Relaxed structures: Ti2CuAl

A uniaxial stress strained Ti2CuAl along [100]. Positive strain is tensile. Indices refer to the conventional cell of the ordered crystal (P21/m). On the tetragonal axes of the simpler crystal in which Al and Cu aren't told apart, [100] is of the type <100>. The atoms and the rest of the lattice relaxed, so that the only stress is the imposed one.

Ti2CuAl (P21/m), relaxed in PBEsol (GPAW):
{"group": "P2_1/m", "cell": {"a": 5.591, "b": 2.85, "c": 7.969, "beta": 109.96}, "sites": [["Al", "2e", 0.2982, 0.75, 0.8979], ["Cu", "2e", 0.1765, 0.25, 0.1152], ["Ti", "2e", 0.0646, 0.75, 0.3707], ["Ti", "2e", 0.4447, 0.25, 0.6414]]}

Ti2CuAl (P21/m), -2.4% uniaxial strain along [100], relaxed in r2SCAN (VASP):
{"group": "P2_1/m", "cell": {"a": 5.521, "b": 2.88, "c": 8.036, "beta": 109.57}, "sites": [["Al", "2e", 0.3, 0.75, 0.8988], ["Cu", "2e", 0.1779, 0.25, 0.1131], ["Ti", "2e", 0.0633, 0.75, 0.369], ["Ti", "2e", 0.445, 0.25, 0.6429]]}

Ti2CuAl (P21/m), -2.4% uniaxial strain along [100], relaxed in PBEsol (GPAW):
{"group": "P2_1/m", "cell": {"a": 5.457, "b": 2.85, "c": 8.064, "beta": 109.16}, "sites": [["Al", "2e", 0.2989, 0.75, 0.8951], ["Cu", "2e", 0.1808, 0.25, 0.1143], ["Ti", "2e", 0.0643, 0.75, 0.3702], ["Ti", "2e", 0.4445, 0.25, 0.6407]]}

Ti2CuAl (P21/m), -1.2% uniaxial strain along [100], relaxed in r2SCAN (VASP):
{"group": "P2_1/m", "cell": {"a": 5.589, "b": 2.881, "c": 7.993, "beta": 109.96}, "sites": [["Al", "2e", 0.2997, 0.75, 0.9001], ["Cu", "2e", 0.1756, 0.25, 0.1134], ["Ti", "2e", 0.0635, 0.75, 0.3693], ["Ti", "2e", 0.4451, 0.25, 0.643]]}

Ti2CuAl (P21/m), -1.2% uniaxial strain along [100], relaxed in PBEsol (GPAW):
{"group": "P2_1/m", "cell": {"a": 5.524, "b": 2.85, "c": 8.013, "beta": 109.56}, "sites": [["Al", "2e", 0.2986, 0.75, 0.8965], ["Cu", "2e", 0.1788, 0.25, 0.1147], ["Ti", "2e", 0.0644, 0.75, 0.3704], ["Ti", "2e", 0.4445, 0.25, 0.641]]}

Ti2CuAl (P21/m), +1.2% uniaxial strain along [100], relaxed in r2SCAN (VASP):
{"group": "P2_1/m", "cell": {"a": 5.724, "b": 2.882, "c": 7.916, "beta": 110.72}, "sites": [["Al", "2e", 0.2992, 0.75, 0.9025], ["Cu", "2e", 0.1715, 0.25, 0.114], ["Ti", "2e", 0.0639, 0.75, 0.3699], ["Ti", "2e", 0.4453, 0.25, 0.6432]]}

Ti2CuAl (P21/m), +1.2% uniaxial strain along [100], relaxed in PBEsol (GPAW):
{"group": "P2_1/m", "cell": {"a": 5.658, "b": 2.85, "c": 7.93, "beta": 110.34}, "sites": [["Al", "2e", 0.2979, 0.75, 0.8991], ["Cu", "2e", 0.1743, 0.25, 0.1155], ["Ti", "2e", 0.0649, 0.75, 0.371], ["Ti", "2e", 0.445, 0.25, 0.6417]]}

Ti2CuAl (P21/m), +2.4% uniaxial strain along [100], relaxed in r2SCAN (VASP):
{"group": "P2_1/m", "cell": {"a": 5.792, "b": 2.883, "c": 7.873, "beta": 111.13}, "sites": [["Al", "2e", 0.2989, 0.75, 0.904], ["Cu", "2e", 0.1693, 0.25, 0.1145], ["Ti", "2e", 0.064, 0.75, 0.3702], ["Ti", "2e", 0.4454, 0.25, 0.6433]]}

Ti2CuAl (P21/m), +2.4% uniaxial strain along [100], relaxed in PBEsol (GPAW):
{"group": "P2_1/m", "cell": {"a": 5.725, "b": 2.85, "c": 7.892, "beta": 110.73}, "sites": [["Al", "2e", 0.2976, 0.75, 0.9003], ["Cu", "2e", 0.1722, 0.25, 0.116], ["Ti", "2e", 0.0652, 0.75, 0.3713], ["Ti", "2e", 0.4453, 0.25, 0.6419]]}

Ti2CuAl (P21/m), +2.4% uniaxial strain along [100], other dimensions held, relaxed in r2SCAN (VASP):
{"group": "P2_1/m", "cell": {"a": 5.792, "b": 2.881, "c": 7.977, "beta": 110.78}, "sites": [["Al", "2e", 0.2983, 0.75, 0.9033], ["Cu", "2e", 0.1703, 0.25, 0.1149], ["Ti", "2e", 0.0638, 0.75, 0.3702], ["Ti", "2e", 0.445, 0.25, 0.6431]]}

Ti2CuAl (P21/m), +2.4% uniaxial strain along [100], other dimensions held, relaxed in PBEsol (GPAW):
{"group": "P2_1/m", "cell": {"a": 5.725, "b": 2.85, "c": 7.992, "beta": 110.4}, "sites": [["Al", "2e", 0.297, 0.75, 0.8997], ["Cu", "2e", 0.1734, 0.25, 0.1163], ["Ti", "2e", 0.065, 0.75, 0.3713], ["Ti", "2e", 0.4448, 0.25, 0.6414]]}
